Trigonal Cu2FeOF5 from first principles

The starting structure is that of Li2VOF5 (P31), with V replaced by Fe, and Li replaced by Cu.

VASP relaxed the atoms and the lattice in PBE+U, with PBE PAW potentials (O, F, Fe_pv, Cu), a 520 eV cutoff, Gaussian smearing of 0.05 eV, U = 5.3 eV on Fe d and 5×5×2 k-points along the computed cell's own vectors. r2SCAN was run once at that geometry, with no U, from the same starting spins. The spins are collinear and spin–orbit coupling is left out, so no moment has an orbital part. An atom's moment is the part within a sphere round it, so the atoms' moments needn't add up to the cell's. In a test, such moments on V to Ni lay typically 0.2 to 0.4 μB from measured ordered moments. In a test, a search of spin orders like the one below ended with antiparallel spins for three in four known antiferromagnets, and with parallel ones for seven in eight ferromagnets.

Computing times, on virtual CPUs of a shared Intel Xeon server
Method | k-points | Work | Runs | Total CPU time
PBE+U (VASP) | 5×5×2 | 1 cell of 27 atoms, relaxed | 8 | 5.5 h
r2SCAN (VASP) | 5×5×2 | 1 cell of 27 atoms, fixed geometry | 1 | 1.7 h
A total includes any relaxation, mostly from another method's geometry, and further runs for band edges, spin states, other properties or references, whose cells and meshes can differ.

The PBE+U formation energy is against the pure elements, each relaxed by the same method but with no U on Fe. It includes the fitted corrections of Wang et al. (2021) that the Materials Project uses: −0.687 eV for each O, −0.462 eV for each F and −2.256 eV for each Fe. In a test on known compounds, such values lay typically 0.05 eV per atom from measured enthalpies, and over 0.18 in one case of ten. It doesn't show whether the crystal is stable against other compounds.

Net spin moment of the 27-atom cell: PBE+U gives 9.00 μB, r2SCAN gives 8.98 μB
Formation energy: PBE+U gives −1.909 eV/atom
Volume: PBE+U gives 11.54 Å³ per atom

In PBE+U the state given has antiparallel spins that don't cancel, and a gap at the computed k-points. Its spins started with sizes of 5 μB on Fe and 1 μB on Cu. The crystal was first relaxed from a start with parallel spins, and two other patterns of signs were then tried at that geometry. The lower lay 77 meV per atom of Cu or Fe below the first state, so it was relaxed in its turn and is the one given. The first had parallel spins, with a net moment of 21.00 μB for this cell. An order that wasn't tried may lie lower. The relaxation kept the symmetry of the atoms and their starting spins. Any distortions of under 0.02 Å were then averaged out.

The crystal is trigonal (P31). Its 27-atom cell in JSON:
{"lattice_angstrom": [[5.0871, 0.0, 0.0], [-2.5435, 4.4055, 0.0], [0.0, 0.0, 13.8999]], "species": ["O", "O", "O", "F", "F", "F", "F", "F", "F", "F", "F", "F", "F", "F", "F", "F", "F", "F", "Fe", "Fe", "Fe", "Cu", "Cu", "Cu", "Cu", "Cu", "Cu"], "fractional": [[0.2947, 0.995, 0.7584], [0.7003, 0.7053, 0.425], [0.005, 0.2997, 0.0917], [0.4333, 0.398, 0.2517], [0.2973, 0.2783, 0.9172], [0.2681, 0.3715, 0.5835], [0.3144, 0.9405, 0.0733], [0.3908, 0.0334, 0.4113], [0.602, 0.0353, 0.585], [0.7217, 0.019, 0.2506], [0.6285, 0.8967, 0.9168], [0.6426, 0.6092, 0.078], [0.6261, 0.6856, 0.74], [0.0595, 0.3739, 0.4067], [0.9666, 0.3574, 0.7447], [0.9647, 0.5667, 0.9183], [0.1033, 0.7319, 0.2501], [0.981, 0.7027, 0.5839], [0.2968, 0.7069, 0.6735], [0.2931, 0.5899, 0.0068], [0.4101, 0.7032, 0.3402], [0.7198, 0.3452, 0.166], [0.6548, 0.3746, 0.4993], [0.6254, 0.2802, 0.8327], [0.984, 0.0356, 0.4985], [0.0516, 0.016, 0.1652], [0.9644, 0.9484, 0.8318]]}

Spin moments in μB, in the same order of atoms:
PBE+U: −0.11 −0.11 −0.11 0.01 −0.03 0.00 0.02 0.01 0.01 −0.03 0.00 0.01 0.02 0.02 0.01 0.01 0.00 −0.03 4.30 4.30 4.30 −0.61 −0.61 −0.61 −0.62 −0.62 −0.62
r2SCAN: 0.00 0.00 0.00 0.03 −0.01 0.01 0.05 0.03 0.03 −0.01 0.01 0.03 0.05 0.05 0.03 0.03 0.01 −0.01 4.13 4.13 4.13 −0.66 −0.66 −0.66 −0.66 −0.66 −0.66